Crystal record: Ca2Mg2Au4AlGa (C222)

This crystal was derived from CaMgAu2Al (I-4m2) by replacing 50% of the Al by Ga in an ordered pattern.

Our DFT code relaxed the cell in r2SCAN, with our DFT code's soft PAW datasets, plane waves to 500 eV, Gaussian smearing of 0.1 eV. A copy was also relaxed with the hybrid HSE06 (our DFT code), PBEsol (our DFT code) and the machine-learned potential PET-OMat-S.

Computing times, on virtual CPUs of a shared AMD EPYC server
Method | k-points | One run
r2SCAN (our DFT code) | 6×6×6 | 1.9 min on 1 CPU
PBEsol (our DFT code) | 6×6×6 | 85 s on 1 CPU
MS1 (VASP) | 6×6×6 | not given
r2SCAN+D3(BJ) (our DFT code) | 6×6×6 | 73 s on 1 CPU
HSEsol (our DFT code) | 6×6×6 | 77 s on 8 CPUs
HSE06 (our DFT code) | 6×6×6 | 88 s on 8 CPUs
PET-OMat-S | n/a | under 1 s on 1 CPU
One run is the wall time to compute the 10-atom cell from scratch, at fixed geometry with those k-points, plus any analysis of its bands, orbitals and charges, which differs between methods.

HSE06 tends to make a metal's bands too wide and its moments too large, so a GGA is often nearer to measurement. The density of states is a broadened average over interpolated bands, and can be 20% or more from the value at the Fermi level itself.

The crystal is orthorhombic (C222). Its primitive cell in extended XYZ format, in Å:
10
Lattice="-4.1869 4.1869 0 -4.1881 -4.1881 0 2.094 2.094 6.0277" pbc="T T T"
Mg -2.093 4.187 3.014
Mg -2.094 0 3.014
Ga -4.187 2.093 3.014
Al 0 2.094 3.014
Ca -4.182 4.182 0
Ca -4.192 0.004 0
Au 0.003 0.052 4.651
Au -4.191 -0.053 4.651
Au -2.041 2.097 1.377
Au -2.146 -2.097 1.377

Property | r2SCAN | HSE06 | PBEsol | PET-OMat-S
Formation energy (eV/atom) | −0.655 | −0.598 | −0.612 | −0.638
Volume per atom (Å³) | 21.14 | 21.48 | 20.80 | 21.79
Bulk modulus (GPa) | n/a | n/a | 73 | 63
Density of states within 0.4 eV of E_F (states/eV per atom) | 0.44 | 0.38 | 0.45 | n/a

It has no band gap in r2SCAN. It has none in HSEsol or HSE06 either. Local-orbital optB88-vdW in the program CP2K has no result, as it failed a test of convergence.

At 0 K, r2SCAN finds no imaginary vibration at the zone centre.